Relaxed structures: NbWSSe3

One point defect at a time was put into NbWSSe3: Se vacancy (site 1 of 3); W-on-Se antisite (site 2 of 3); Nb-on-W antisite. The perfect cell has 24 atoms. Its lattice was held, and the atoms relaxed.

A neutral Se vacancy (site 1 of 3) in NbWSSe3 (P3m1), 24-atom cell, relaxed in rev-vdW-DF2 (VASP):
{"group": "P3m1", "cell": {"a": 6.689, "c": 12.737}, "sites": [["Nb", "1c", "2/3", "1/3", 0.2602], ["Nb", "3d", 0.1814, 0.3629, 0.2614], ["S", "1a", 0, 0, 0.3502], ["S", "3d", 0.0004, 0.5002, 0.3854], ["Se", "1c", "2/3", "1/3", 0.6163], ["Se", "1c", "2/3", "1/3", 0.8782], ["Se", "3d", 0.1664, 0.3329, 0.6161], ["Se", "3d", 0.1666, 0.3332, 0.8784], ["Se", "3d", 0.5012, 0.0025, 0.1211], ["W", "1a", 0, 0, 0.7473], ["W", "3d", 0, 0.5, 0.7472]]}

A neutral W-on-Se antisite (site 2 of 3) in NbWSSe3 (P3m1), 24-atom cell, relaxed in rev-vdW-DF2 (VASP):
{"group": "P3m1", "cell": {"a": 6.689, "c": 12.737}, "sites": [["Nb", "1a", 0, 0, 0.2792], ["Nb", "3d", 0.5, 0.0001, 0.2813], ["S", "1b", "1/3", "2/3", 0.3983], ["S", "3d", 0.3224, 0.1612, 0.4057], ["Se", "1a", 0, 0, 0.863], ["Se", "1b", "1/3", "2/3", 0.144], ["Se", "3d", 0.0086, 0.5043, 0.602], ["Se", "3d", 0.3346, 0.1673, 0.1437], ["Se", "3d", 0.504, 0.0079, 0.8585], ["W", "1a", 0, 0, 0.5331], ["W", "1b", "1/3", "2/3", 0.7345], ["W", "3d", 0.312, 0.156, 0.7247]]}

A neutral Nb-on-W antisite in NbWSSe3 (P3m1), 24-atom cell, relaxed in rev-vdW-DF2 (VASP):
{"group": "P3m1", "cell": {"a": 6.689, "c": 12.737}, "sites": [["Nb", "1a", 0, 0, 0.747], ["Nb", "1c", "2/3", "1/3", 0.2585], ["Nb", "3d", 0.1666, 0.3332, 0.2586], ["S", "1a", 0, 0, 0.3788], ["S", "3d", 0.5, 0.0001, 0.379], ["Se", "1a", 0, 0, 0.1216], ["Se", "1c", "2/3", "1/3", 0.6168], ["Se", "1c", "2/3", "1/3", 0.877], ["Se", "3d", 0.1686, 0.3371, 0.8797], ["Se", "3d", 0.1687, 0.3374, 0.6142], ["Se", "3d", 0.5, 0, 0.1216], ["W", "3d", 0.0031, 0.5015, 0.747]]}
